Ti2V2CN (I-4m2)

This crystal was built from Ti2Mo2CN (I-4m2; itself made from Ti2N by substitution) by replacing Mo by V.

PBEsol: plane-wave DFT (VASP), gave the structure
PET-OMat-S: machine-learned potential, relaxed for itself

Computing times, on virtual CPUs of a shared server
Method | k-points | One run
PBEsol (VASP) | 12×12×12 | 3 min on 2 CPUs
PET-OMat-S | n/a | under 1 s on 1 CPU
One run is the wall time to compute the 6-atom cell from scratch, at fixed geometry with those k-points, plus any analysis of its bands, orbitals and charges, which differs between methods.

The density of states is a broadened average over interpolated bands, and can be 20% or more from the value at the Fermi level itself. The formation energy's elemental references include diamond-cubic C.

The crystal is tetragonal, I-4m2 (No. 119), with a = 4.081 Å, c = 8.449 Å. Its sites are C 2d (1/2, 0, 1/4); N 2a (0, 0, 0); Ti 4e (0, 0, 0.236); V 4f (1/2, 0, 0.018).

Formation energy (eV/atom): PBEsol gives −0.880, PET-OMat-S gives −0.798
Volume per atom (Å³): PBEsol gives 11.72, PET-OMat-S gives 12.24
Bulk modulus (GPa): PET-OMat-S gives 155
Density of states at E_F (states/eV per atom): PBEsol gives 0.61

It has no band gap in PBEsol, and the states at the Fermi level are mainly V d and Ti d.

At 0 K, PET-OMat-S finds it unstable, with imaginary vibration in a supercell of 48 atoms (down to 43i cm⁻¹).